SnPbW2S8 (P1)

This crystal was modelled from SnMoS4 (Cm; itself made from MoS2 by substitution) by replacing Mo by W, then replacing 50% of the Sn by Pb in an ordered pattern.

How was it computed?
The geometry is from rVV10 (our DFT code, 420 eV cutoff). Single-point runs followed with the hybrid HSE06 (our DFT code).

Computing times, on virtual CPUs of a shared AMD EPYC server
Method | k-points | One run
rVV10 (our DFT code) | 5×6×5 | 2.3 min on 1 CPU
r2SCAN+rVV10 (our DFT code) | 5×6×5 | 60 s on 2 CPUs
HSE06 (our DFT code) | 5×6×5 | 2.3 min on 6 CPUs
One run is the wall time to compute the 12-atom cell from scratch, at fixed geometry with those k-points, plus any analysis of its bands, orbitals and charges, which differs between methods.

The formation energy's elemental references include the S8 molecule. HSE06 tends to make a metal's bands too wide and its moments too large, so a GGA is often nearer to measurement. The density of states is a broadened average over interpolated bands, and can be 20% or more from the value at the Fermi level itself. The geometry comes from the rVV10 functional, which tends to make lattice constants too large, by up to about 3%.

Where are the atoms?
Triclinic, P1 (No. 1), with a = 6.162 Å, b = 6.916 Å, c = 7.579 Å, α = 63.0°, β = 74.0°, γ = 73.8°
S (0.253, 0.759, 0.355), (0.246, 0.267, 0.342), (0.733, 0.858, 0.415), (0.735, 0.358, 0.415), (0.277, 0.814, 0.727), (0.278, 0.322, 0.726), (0.728, 0.409, 0.828), (0.727, 0.900, 0.829)
W (0.977, 0.496, 0.521), (0.976, 0.994, 0.521)
Pb (0.031, 0.990, 0.006)
Sn (0.032, 0.501, 0.984)

What does the calculation predict?
Method | Formation energy (eV/atom) | Volume per atom (Å³) | Bulk modulus (GPa) | Density of states within 0.4 eV of E_F (states/eV per atom)
rVV10 | −0.396 | 22.68 | 29 | 0.45
HSE06 | n/a | n/a | n/a | 0.28

It has no band gap in rVV10, and the states at the Fermi level are mainly S p. It has none in HSE06 either. Local-orbital vdW-DF-C09 in the program SIESTA disagrees on the volume per atom, giving 20.70 Å³. BEEF-vdW in the program VASP has no result, as its relaxation didn't settle in 14 steps.

What is known of its stability?
At 0 K, rVV10 finds no imaginary vibration at the zone centre. Its rVV10 energy of mixing from SnWS4 and PbWS4 in the Cm structure is +5 meV/atom.